Relaxed structures: InGaSb2

In InGaSb2, a fraction x of the Ga atoms was replaced by Al. Every composition used one cell of 12 atoms with 3 of these sites, and the atoms and the lattice relaxed.

In3AlGa2Sb6 (P31m), relaxed in r2SCAN (VASP):
{"group": "P31m", "cell": {"a": 7.751, "c": 7.401}, "sites": [["Al", "1a", 0, 0, 0.5], ["Ga", "2b", "1/3", "2/3", 0.5], ["In", "3c", 0, 0.6662, 0.9973], ["Sb", "1a", 0, 0, 0.1385], ["Sb", "2b", "1/3", "2/3", 0.1396], ["Sb", "3c", 0, 0.6652, 0.6137]]}

In3AlGa2Sb6 (P31m), relaxed in PBEsol (VASP):
{"group": "P31m", "cell": {"a": 7.719, "c": 7.37}, "sites": [["Al", "1a", 0, 0, 0.5008], ["Ga", "2b", "1/3", "2/3", 0.5006], ["In", "3c", 0, 0.6661, 0.9967], ["Sb", "1a", 0, 0, 0.138], ["Sb", "2b", "1/3", "2/3", 0.1398], ["Sb", "3c", 0, 0.6646, 0.6136]]}

In3Al2GaSb6 (P31m), relaxed in PBEsol (VASP):
{"group": "P31m", "cell": {"a": 7.727, "c": 7.364}, "sites": [["Al", "2b", "1/3", "2/3", 0.501], ["Ga", "1a", 0, 0, 0.5004], ["In", "3c", 0, 0.6671, 0.9971], ["Sb", "1a", 0, 0, 0.1395], ["Sb", "2b", "1/3", "2/3", 0.1381], ["Sb", "3c", 0, 0.6687, 0.6137]]}
